Computed properties of Ba3Ta2O3S4 (P63)

This crystal was derived from Ba3V2O3S4 (P63) by replacing V by Ta.

Our DFT code relaxed the cell in r2SCAN, with our DFT code's soft PAW datasets, plane waves to 500 eV, Gaussian smearing of 0.1 eV. A copy was also relaxed with the hybrid HSE06 (our DFT code), PBEsol (our DFT code) and the machine-learned potential CHGNet 0.3.0.

Computing times, on virtual CPUs of a shared AMD EPYC server
Method | k-points | One run
r2SCAN (our DFT code) | 4×4×5 | 70 s on 2 CPUs
r2SCAN (VASP) | 4×4×5 | not given
PBEsol (our DFT code) | 4×4×5 | 66 s on 1 CPU
r2SCAN+rVV10 (our DFT code) | 4×4×5 | 46 s on 2 CPUs
HSEsol (our DFT code) | 2×2×3 | 89 s on 2 CPUs
HSE06 (our DFT code) | 4×4×5 | 81 s on 12 CPUs
CHGNet 0.3.0 | n/a | under 1 s on 1 CPU
One run is the wall time to compute the 24-atom cell from scratch, at fixed geometry with those k-points, plus any analysis of its bands, orbitals and charges, which differs between methods.

The formation energy's elemental references include the S8 molecule. HSE06 tends to make a metal's bands too wide and its moments too large, so a GGA is often nearer to measurement. The density of states is a broadened average over interpolated bands, and can be 20% or more from the value at the Fermi level itself.

Hexagonal, P63 (No. 173), with a = 10.577 Å, c = 5.779 Å
O 6c (0.5407, 0.1480, 0.233)
S 2b (1/3, 2/3, 0.227), 6c (0.2157, 0.1797, 0.022)
Ta 2a (0, 0, 0.273), 2b (2/3, 1/3, 0.128)
Ba 6c (0.0631, 0.3743, 0.015)

Property | Method and value
Formation energy (eV/atom) | r2SCAN gives −2.425, HSE06 gives −2.294, PBEsol gives −2.221
Volume per atom (Å³) | r2SCAN gives 23.33, HSE06 gives 23.32, PBEsol gives 22.46, CHGNet 0.3.0 gives 24.12
Bulk modulus (GPa) | CHGNet 0.3.0 gives 35
Density of states within 0.4 eV of E_F (states/eV per atom) | r2SCAN gives 0.28, HSE06 gives 0.24, PBEsol gives 0.30

It has no band gap in r2SCAN, and the states at the Fermi level are mainly Ta d. It has none in HSE06 either.

At 0 K, CHGNet 0.3.0 finds no imaginary vibration in a supercell of 48 atoms.